Computed properties of Ta3Mo4Cr (P4/mmm)

The starting structure is a calculated one from the Alexandria database (agm005996887).

Method
Structure relaxed by r2SCAN in our DFT code. Also run on that structure: the hybrid HSE06 (our DFT code). Relaxed separately: PBEsol (our DFT code) and the machine-learned potential SevenNet-0.

Computing times, on virtual CPUs of a shared AMD EPYC server
Method | k-points | One run
r2SCAN (our DFT code) | 12×12×3 | 46 s on 1 CPU
r2SCAN (VASP) | 12×12×3 | not given
PBEsol (our DFT code) | 12×12×3 | 30 s on 1 CPU
r2SCAN (our DFT code, second run) | 12×12×3 | 32 s on 1 CPU
HSE06 (our DFT code) | 11×11×3 | 50 s on 8 CPUs
HSEsol (our DFT code) | 11×11×3 | 27 s on 8 CPUs
SevenNet-0 | n/a | under 1 s on 1 CPU
One run is the wall time to compute the 8-atom cell from scratch, at fixed geometry with those k-points, plus any analysis of its bands, orbitals and charges, which differs between methods.

The properties listed below are for a state with no moment on Cr. HSE06 tends to make a metal's bands too wide and its moments too large, so a GGA is often nearer to measurement. The density of states is a broadened average over interpolated bands, and can be 20% or more from the value at the Fermi level itself.

Structure
{"space_group": "P4/mmm (No. 123)", "abc_angstrom": [3.168, 3.168, 12.693], "angles": [90, 90, 90], "sites": [["Cr", "1b", 0, 0, 0.5], ["Mo", "2h", 0.5, 0.5, 0.129], ["Mo", "2h", 0.5, 0.5, 0.3858], ["Ta", "1a", 0, 0, 0], ["Ta", "2g", 0, 0, 0.2554]]}

Stability
At 0 K, PBEsol finds no imaginary vibration at the zone centre.

Properties
Property | r2SCAN | HSE06 | PBEsol | SevenNet-0
Formation energy (eV/atom) | −0.073 | n/a | −0.097 | −0.184
Volume per atom (Å³) | 15.93 | n/a | 15.62 | 16.31
Bulk modulus (GPa) | n/a | n/a | 253 | 224
Density of states at E_F (states/eV per atom) | 0.50 | 0.42 | 0.54 | n/a
Shear modulus (GPa) | n/a | n/a | 102 | 40
Debye temperature from elasticity (K) | n/a | n/a | 374 | 237
Highest phonon at Γ (cm⁻¹) | n/a | n/a | 304 | 178

It has no band gap in r2SCAN. It has none in HSE06 or HSEsol either.